Relaxed structures: CsRbAg6Te4

In CsRbAg6Te4, a fraction x of the Te atoms was replaced by S. Every composition used one cell of 12 atoms with 4 of these sites, and the atoms and the lattice relaxed.

CsRbAg6Te4 (C2/m), relaxed in HISS+SOC:
{"group": "C2/m", "cell": {"a": 17.958, "b": 6.117, "c": 10.599, "beta": 126.08}, "sites": [["Ag", "4e", 0.25, 0.25, 0], ["Ag", "4f", 0.25, 0.25, 0.5], ["Ag", "4i", 0.2467, 0.5, 0.2491], ["Cs", "2a", 0, 0, 0], ["Rb", "2d", 0, 0.5, 0.5], ["Te", "4i", 0.1108, 0.5, 0.2834], ["Te", "4i", 0.114, 0, 0.7754]]}

CsRbAg6Te3S (Cm), relaxed in HSE06:
{"group": "Cm", "cell": {"a": 17.63, "b": 6.089, "c": 10.587, "beta": 126.79}, "sites": [["Ag", "2a", 0.2431, 0.5, 0.237], ["Ag", "2a", 0.2482, 0, 0.7497], ["Ag", "4b", 0.2435, 0.2506, 0.4949], ["Ag", "4b", 0.2475, 0.2539, 0.996], ["Cs", "2a", 0.0148, 0, 0.9973], ["Rb", "2a", 0.0101, 0.5, 0.5353], ["S", "2a", 0.1271, 0.5, 0.9541], ["Te", "2a", 0.103, 0, 0.4429], ["Te", "2a", 0.3831, 0.5, 0.5432], ["Te", "2a", 0.3885, 0, 0.0588]]}

CsRbAg6Te3S (Cm), relaxed in PBEsol:
{"group": "Cm", "cell": {"a": 16.997, "b": 5.864, "c": 10.171, "beta": 126.64}, "sites": [["Ag", "2a", 0.2412, 0.5, 0.2371], ["Ag", "2a", 0.2484, 0, 0.7495], ["Ag", "4b", 0.243, 0.2506, 0.4942], ["Ag", "4b", 0.2465, 0.2526, 0.9948], ["Cs", "2a", 0.0186, 0, 0.0001], ["Rb", "2a", 0.0125, 0.5, 0.5366], ["S", "2a", 0.12, 0.5, 0.9472], ["Te", "2a", 0.0954, 0, 0.4353], ["Te", "2a", 0.3895, 0.5, 0.549], ["Te", "2a", 0.3955, 0, 0.0672]]}

CsRbAg6Te3S (Cm), relaxed in r2SCAN:
{"group": "Cm", "cell": {"a": 17.521, "b": 5.917, "c": 10.269, "beta": 125.87}, "sites": [["Ag", "2a", 0.2405, 0.5, 0.2361], ["Ag", "2a", 0.2498, 0, 0.7511], ["Ag", "4b", 0.2436, 0.2506, 0.4949], ["Ag", "4b", 0.2462, 0.2522, 0.9943], ["Cs", "2a", 0.0185, 0, 0.9996], ["Rb", "2a", 0.0112, 0.5, 0.5355], ["S", "2a", 0.1226, 0.5, 0.9485], ["Te", "2a", 0.1008, 0, 0.4418], ["Te", "2a", 0.3854, 0.5, 0.5439], ["Te", "2a", 0.3916, 0, 0.0651]]}

CsRbAg6Te3S (Cm), relaxed in HISS+SOC:
{"group": "Cm", "cell": {"a": 17.538, "b": 6.057, "c": 10.527, "beta": 126.8}, "sites": [["Ag", "2a", 0.2425, 0.5, 0.2368], ["Ag", "2a", 0.2488, 0, 0.75], ["Ag", "4b", 0.2434, 0.2507, 0.4949], ["Ag", "4b", 0.2476, 0.2536, 0.9958], ["Cs", "2a", 0.0149, 0, 0.9971], ["Rb", "2a", 0.0099, 0.5, 0.5354], ["S", "2a", 0.1265, 0.5, 0.9531], ["Te", "2a", 0.1021, 0, 0.4422], ["Te", "2a", 0.3838, 0.5, 0.5438], ["Te", "2a", 0.3897, 0, 0.0602]]}

CsRbAg6Te2S2 (Cm), relaxed in PBEsol:
{"group": "Cm", "cell": {"a": 16.601, "b": 5.833, "c": 10.095, "beta": 127.39}, "sites": [["Ag", "2a", 0.2378, 0.5, 0.2408], ["Ag", "2a", 0.2443, 0, 0.7436], ["Ag", "4b", 0.2407, 0.252, 0.4908], ["Ag", "4b", 0.2413, 0.2486, 0.9902], ["Cs", "2a", 0.0207, 0, 0.0216], ["Rb", "2a", 0.0229, 0.5, 0.5216], ["S", "2a", 0.1101, 0.5, 0.2817], ["S", "2a", 0.1135, 0, 0.7759], ["Te", "2a", 0.3921, 0.5, 0.2307], ["Te", "2a", 0.3947, 0, 0.7221]]}

CsRbAg6Te2S2 (Cm), relaxed in r2SCAN:
{"group": "Cm", "cell": {"a": 17.015, "b": 5.888, "c": 10.192, "beta": 126.73}, "sites": [["Ag", "2a", 0.2369, 0.5, 0.2401], ["Ag", "2a", 0.2454, 0, 0.7441], ["Ag", "4b", 0.2407, 0.2517, 0.491], ["Ag", "4b", 0.2415, 0.249, 0.9904], ["Cs", "2a", 0.0207, 0, 0.0216], ["Rb", "2a", 0.0234, 0.5, 0.5219], ["S", "2a", 0.1124, 0.5, 0.2854], ["S", "2a", 0.1168, 0, 0.7779], ["Te", "2a", 0.3884, 0.5, 0.2285], ["Te", "2a", 0.3918, 0, 0.7176]]}

CsRbAg6Te2S2 (Cm), relaxed in HISS+SOC:
{"group": "Cm", "cell": {"a": 17.154, "b": 6.021, "c": 10.424, "beta": 127.29}, "sites": [["Ag", "2a", 0.2392, 0.5, 0.2433], ["Ag", "2a", 0.2453, 0, 0.745], ["Ag", "4b", 0.2421, 0.2528, 0.4921], ["Ag", "4b", 0.2424, 0.2478, 0.991], ["Cs", "2a", 0.0168, 0, 0.018], ["Rb", "2a", 0.0165, 0.5, 0.5141], ["S", "2a", 0.1178, 0.5, 0.2896], ["S", "2a", 0.1212, 0, 0.7839], ["Te", "2a", 0.3856, 0.5, 0.2237], ["Te", "2a", 0.3886, 0, 0.7164]]}

CsRbAg6TeS3 (Cm), relaxed in PBEsol:
{"group": "Cm", "cell": {"a": 15.959, "b": 5.795, "c": 10.177, "beta": 128.78}, "sites": [["Ag", "2a", 0.2439, 0, 0.7457], ["Ag", "2a", 0.25, 0.5, 0.251], ["Ag", "4b", 0.2393, 0.2493, 0.9935], ["Ag", "4b", 0.2541, 0.2477, 0.5039], ["Cs", "2a", 0.0005, 0, 0.0211], ["Rb", "2a", 0.0055, 0.5, 0.4665], ["S", "2a", 0.1088, 0.5, 0.954], ["S", "2a", 0.1158, 0, 0.4494], ["S", "2a", 0.3735, 0, 0.0417], ["Te", "2a", 0.4151, 0.5, 0.5758]]}

CsRbAg6TeS3 (Cm), relaxed in r2SCAN:
{"group": "Cm", "cell": {"a": 16.341, "b": 5.855, "c": 10.28, "beta": 128.47}, "sites": [["Ag", "2a", 0.246, 0, 0.7484], ["Ag", "2a", 0.2473, 0.5, 0.2475], ["Ag", "4b", 0.2407, 0.2493, 0.9943], ["Ag", "4b", 0.2524, 0.248, 0.5022], ["Cs", "2a", 0.001, 0, 0.0212], ["Rb", "2a", 0.0081, 0.5, 0.4723], ["S", "2a", 0.1107, 0.5, 0.9511], ["S", "2a", 0.1177, 0, 0.4534], ["S", "2a", 0.3735, 0, 0.0438], ["Te", "2a", 0.4095, 0.5, 0.5693]]}

CsRbAg6TeS3 (Cm), relaxed in HISS+SOC:
{"group": "Cm", "cell": {"a": 16.373, "b": 5.922, "c": 10.671, "beta": 128.51}, "sites": [["Ag", "2a", 0.2387, 0, 0.7396], ["Ag", "2a", 0.2576, 0.5, 0.2627], ["Ag", "4b", 0.2344, 0.2494, 0.9943], ["Ag", "4b", 0.2608, 0.2465, 0.5101], ["Cs", "2a", 0.4991, 0.5, 0.0211], ["Rb", "2a", 0.4975, 0, 0.4339], ["S", "2a", 0.1167, 0.5, 0.9821], ["S", "2a", 0.1251, 0, 0.455], ["S", "2a", 0.359, 0, 0.0231], ["Te", "2a", 0.4159, 0.5, 0.5738]]}

CsRbAg6S4 (C2/m), relaxed in PBEsol:
{"group": "C2/m", "cell": {"a": 15.653, "b": 5.793, "c": 10.026, "beta": 129.76}, "sites": [["Ag", "4e", 0.25, 0.25, 0], ["Ag", "4f", 0.25, 0.25, 0.5], ["Ag", "4i", 0.2477, 0.5, 0.2494], ["Cs", "2a", 0, 0, 0], ["Rb", "2d", 0, 0.5, 0.5], ["S", "4i", 0.11, 0.5, 0.2806], ["S", "4i", 0.1125, 0, 0.7759]]}

CsRbAg6S4 (C2/m), relaxed in r2SCAN:
{"group": "C2/m", "cell": {"a": 15.855, "b": 5.863, "c": 10.144, "beta": 129.69}, "sites": [["Ag", "4e", 0.25, 0.25, 0], ["Ag", "4f", 0.25, 0.25, 0.5], ["Ag", "4i", 0.2466, 0.5, 0.2489], ["Cs", "2a", 0, 0, 0], ["Rb", "2d", 0, 0.5, 0.5], ["S", "4i", 0.11, 0.5, 0.2822], ["S", "4i", 0.1138, 0, 0.7757]]}

CsRbAg6S4 (C2/m), relaxed in HISS+SOC:
{"group": "C2/m", "cell": {"a": 16.247, "b": 5.954, "c": 10.305, "beta": 129.23}, "sites": [["Ag", "4e", 0.25, 0.25, 0], ["Ag", "4f", 0.25, 0.25, 0.5], ["Ag", "4i", 0.2478, 0.5, 0.2496], ["Cs", "2a", 0, 0, 0], ["Rb", "2d", 0, 0.5, 0.5], ["S", "4i", 0.1183, 0.5, 0.2888], ["S", "4i", 0.1208, 0, 0.7846]]}
